ZrW2PtS8 (P3m1)

This crystal was derived from ZrTi2PtS8 (P3m1; itself made from ZrS2 by substitution) by replacing Ti by Hf, then replacing Hf by W.

Structure relaxed by r2SCAN+rVV10 in the program VASP.

Computing times, on virtual CPUs of a shared Intel Xeon server
Method | k-points | One run
r2SCAN+rVV10 (VASP) | 10×10×2 | 6.9 min on 6 CPUs
r2SCAN (VASP) | 10×10×2 | 25 min on 2 CPUs
HSE06 (VASP) | 6×6×1 | 9.6 min on 16 CPUs
One run is the wall time to compute the 12-atom cell from scratch, at fixed geometry with those k-points, plus any analysis of its bands, orbitals and charges, which differs between methods.

A machine-learned potential finds that this structure, once disturbed, distorts and gains at least 65 meV per atom. The formation energy's elemental references include the S8 molecule. The density of states is a broadened average over interpolated bands, and can be 20% or more from the value at the Fermi level itself.

The crystal is trigonal, P3m1 (No. 156), with a = 3.434 Å, c = 22.827 Å. Its sites are S 1c (2/3, 1/3, 0.1793), 1b (1/3, 2/3, 0.0529), 1c (2/3, 1/3, 0.4406), 1b (1/3, 2/3, 0.3155), 1c (2/3, 1/3, 0.6898), 1b (1/3, 2/3, 0.5666), 1c (2/3, 1/3, 0.9395), 1b (1/3, 2/3, 0.8158); W 1a (0, 0, 0.5035), 1a (0, 0, 0.7529); Zr 1a (0, 0, 0.2474); Pt 1a (0, 0, 0.9961).

Method | Formation energy (eV/atom) | Volume per atom (Å³) | Density of states within 0.4 eV of E_F (states/eV per atom)
r2SCAN+rVV10 | −0.851 | 19.43 | 0.26

It has no band gap in r2SCAN+rVV10, and the states at the Fermi level are mainly W d and S p.